Relaxed structures: Li2Tl2STe3

Biaxial strain was applied to Li2Tl2STe3 in the (001) plane. Positive strain is tensile. Indices refer to the conventional cell of the ordered crystal (C2). The atoms and the rest of the lattice relaxed, so that the only stress is the imposed one.

Li2Tl2STe3 (C2), relaxed in HSE06 (our DFT code):
{"group": "C2", "cell": {"a": 13.856, "b": 6.389, "c": 6.231, "beta": 115.45}, "sites": [["Li", "4c", 0.1077, 0.0011, 0.823], ["S", "2b", 0, 0.2277, 0.5], ["Te", "2a", 0, 0.7294, 0], ["Te", "4c", 0.2483, 0.7155, 0.7773], ["Tl", "4c", 0.124, 0.4571, 0.3823]]}

Li2Tl2STe3 (C2), relaxed in rev-vdW-DF2 (CP2K):
{"group": "C2", "cell": {"a": 14.048, "b": 6.41, "c": 6.238, "beta": 115.38}, "sites": [["Li", "4c", 0.1082, 0.9992, 0.8221], ["S", "2b", 0, 0.2204, 0.5], ["Te", "2a", 0, 0.7412, 0], ["Te", "4c", 0.2482, 0.7153, 0.7886], ["Tl", "4c", 0.1245, 0.457, 0.3812]]}

Li2Tl2STe3 (C2), -1% biaxial strain in the (001) plane, relaxed in HSE06 (our DFT code):
{"group": "C2", "cell": {"a": 13.716, "b": 6.325, "c": 6.293, "beta": 115.38}, "sites": [["Li", "4c", 0.1082, 0.0025, 0.8237], ["S", "2b", 0, 0.2254, 0.5], ["Te", "2a", 0, 0.7312, 0], ["Te", "4c", 0.2475, 0.7137, 0.776], ["Tl", "4c", 0.1236, 0.4577, 0.3806]]}

Li2Tl2STe3 (C2), -1% biaxial strain in the (001) plane, relaxed in PBEsol (our DFT code):
{"group": "C2", "cell": {"a": 13.625, "b": 6.299, "c": 6.196, "beta": 114.82}, "sites": [["Li", "4c", 0.1069, 0.0037, 0.8217], ["S", "2b", 0, 0.2239, 0.5], ["Te", "2a", 0, 0.7348, 0], ["Te", "4c", 0.2462, 0.712, 0.7841], ["Tl", "4c", 0.125, 0.4572, 0.38]]}

Li2Tl2STe3 (C2), -1% biaxial strain in the (001) plane, relaxed in r2SCAN (our DFT code):
{"group": "C2", "cell": {"a": 13.78, "b": 6.346, "c": 6.305, "beta": 115.41}, "sites": [["Li", "4c", 0.1079, 0.0026, 0.8235], ["S", "2b", 0, 0.2238, 0.5], ["Te", "2a", 0, 0.7327, 0], ["Te", "4c", 0.2474, 0.7141, 0.7782], ["Tl", "4c", 0.1239, 0.4573, 0.381]]}

Li2Tl2STe3 (C2), -0.5% biaxial strain in the (001) plane, relaxed in HSE06 (our DFT code):
{"group": "C2", "cell": {"a": 13.786, "b": 6.357, "c": 6.263, "beta": 115.42}, "sites": [["Li", "4c", 0.1079, 0.0018, 0.8234], ["S", "2b", 0, 0.2266, 0.5], ["Te", "2a", 0, 0.7302, 0], ["Te", "4c", 0.2479, 0.7146, 0.7767], ["Tl", "4c", 0.1238, 0.4574, 0.3816]]}

Li2Tl2STe3 (C2), -0.5% biaxial strain in the (001) plane, relaxed in PBEsol (our DFT code):
{"group": "C2", "cell": {"a": 13.696, "b": 6.33, "c": 6.16, "beta": 114.85}, "sites": [["Li", "4c", 0.1066, 0.0027, 0.8211], ["S", "2b", 0, 0.2252, 0.5], ["Te", "2a", 0, 0.734, 0], ["Te", "4c", 0.2467, 0.713, 0.7851], ["Tl", "4c", 0.1252, 0.4569, 0.3808]]}

Li2Tl2STe3 (C2), -0.5% biaxial strain in the (001) plane, relaxed in r2SCAN (our DFT code):
{"group": "C2", "cell": {"a": 13.851, "b": 6.378, "c": 6.271, "beta": 115.43}, "sites": [["Li", "4c", 0.1076, 0.0019, 0.8232], ["S", "2b", 0, 0.225, 0.5], ["Te", "2a", 0, 0.7318, 0], ["Te", "4c", 0.2478, 0.715, 0.7789], ["Tl", "4c", 0.1241, 0.457, 0.3819]]}

Li2Tl2STe3 (C2), +0.5% biaxial strain in the (001) plane, relaxed in HSE06 (our DFT code):
{"group": "C2", "cell": {"a": 13.924, "b": 6.421, "c": 6.202, "beta": 115.48}, "sites": [["Li", "4c", 0.1075, 0.0006, 0.8226], ["S", "2b", 0, 0.2289, 0.5], ["Te", "2a", 0, 0.7287, 0], ["Te", "4c", 0.2486, 0.7162, 0.7778], ["Tl", "4c", 0.1242, 0.4568, 0.383]]}

Li2Tl2STe3 (C2), +0.5% biaxial strain in the (001) plane, relaxed in PBEsol (our DFT code):
{"group": "C2", "cell": {"a": 13.833, "b": 6.394, "c": 6.088, "beta": 114.88}, "sites": [["Li", "4c", 0.1061, 0.001, 0.8199], ["S", "2b", 0, 0.2276, 0.5], ["Te", "2a", 0, 0.7325, 0], ["Te", "4c", 0.2475, 0.7148, 0.787], ["Tl", "4c", 0.1256, 0.4564, 0.3825]]}

Li2Tl2STe3 (C2), +0.5% biaxial strain in the (001) plane, relaxed in r2SCAN (our DFT code):
{"group": "C2", "cell": {"a": 13.989, "b": 6.442, "c": 6.206, "beta": 115.46}, "sites": [["Li", "4c", 0.1072, 0.0005, 0.8223], ["S", "2b", 0, 0.2272, 0.5], ["Te", "2a", 0, 0.7303, 0], ["Te", "4c", 0.2485, 0.7166, 0.7804], ["Tl", "4c", 0.1245, 0.4564, 0.3834]]}

Li2Tl2STe3 (C2), +1% biaxial strain in the (001) plane, relaxed in HSE06 (our DFT code):
{"group": "C2", "cell": {"a": 13.993, "b": 6.453, "c": 6.172, "beta": 115.5}, "sites": [["Li", "4c", 0.1074, 0, 0.8222], ["S", "2b", 0, 0.23, 0.5], ["Te", "2a", 0, 0.7279, 0], ["Te", "4c", 0.2489, 0.7168, 0.7784], ["Tl", "4c", 0.1243, 0.4565, 0.3836]]}

Li2Tl2STe3 (C2), +1% biaxial strain in the (001) plane, relaxed in PBEsol (our DFT code):
{"group": "C2", "cell": {"a": 13.902, "b": 6.426, "c": 6.051, "beta": 114.88}, "sites": [["Li", "4c", 0.1059, 0.0002, 0.8193], ["S", "2b", 0, 0.2288, 0.5], ["Te", "2a", 0, 0.7317, 0], ["Te", "4c", 0.2479, 0.7156, 0.788], ["Tl", "4c", 0.1258, 0.4561, 0.3833]]}

Li2Tl2STe3 (C2), +1% biaxial strain in the (001) plane, relaxed in r2SCAN (our DFT code):
{"group": "C2", "cell": {"a": 14.058, "b": 6.474, "c": 6.172, "beta": 115.46}, "sites": [["Li", "4c", 0.107, 0.9999, 0.8219], ["S", "2b", 0, 0.2282, 0.5], ["Te", "2a", 0, 0.7296, 0], ["Te", "4c", 0.2488, 0.7173, 0.7811], ["Tl", "4c", 0.1246, 0.4561, 0.3841]]}

Li2Tl2STe3 (C2), +1% biaxial strain in the (001) plane, relaxed in rev-vdW-DF2 (CP2K):
{"group": "C2", "cell": {"a": 14.188, "b": 6.474, "c": 6.169, "beta": 115.4}, "sites": [["Li", "4c", 0.1078, 0.9978, 0.8211], ["S", "2b", 0, 0.2227, 0.5], ["Te", "2a", 0, 0.7398, 0], ["Te", "4c", 0.2489, 0.7168, 0.7904], ["Tl", "4c", 0.1249, 0.4565, 0.3824]]}

Li2Tl2STe3 (C2), +1% biaxial strain in the (001) plane, other dimensions held, relaxed in HSE06 (our DFT code):
{"group": "C2", "cell": {"a": 13.993, "b": 6.453, "c": 6.242, "beta": 115.65}, "sites": [["Li", "4c", 0.1077, 0.0007, 0.8229], ["S", "2b", 0, 0.2299, 0.5], ["Te", "2a", 0, 0.7268, 0], ["Te", "4c", 0.2488, 0.7166, 0.7756], ["Tl", "4c", 0.1239, 0.4566, 0.3832]]}

Li2Tl2STe3 (C2), +1% biaxial strain in the (001) plane, other dimensions held, relaxed in PBEsol (our DFT code):
{"group": "C2", "cell": {"a": 13.902, "b": 6.426, "c": 6.136, "beta": 115.08}, "sites": [["Li", "4c", 0.1063, 0.0011, 0.8206], ["S", "2b", 0, 0.2283, 0.5], ["Te", "2a", 0, 0.7305, 0], ["Te", "4c", 0.2477, 0.7155, 0.7843], ["Tl", "4c", 0.1253, 0.4562, 0.383]]}

Li2Tl2STe3 (C2), +1% biaxial strain in the (001) plane, other dimensions held, relaxed in r2SCAN (our DFT code):
{"group": "C2", "cell": {"a": 14.059, "b": 6.474, "c": 6.25, "beta": 115.67}, "sites": [["Li", "4c", 0.1073, 0.0007, 0.8227], ["S", "2b", 0, 0.2281, 0.5], ["Te", "2a", 0, 0.7284, 0], ["Te", "4c", 0.2487, 0.7171, 0.7781], ["Tl", "4c", 0.1242, 0.4562, 0.3837]]}
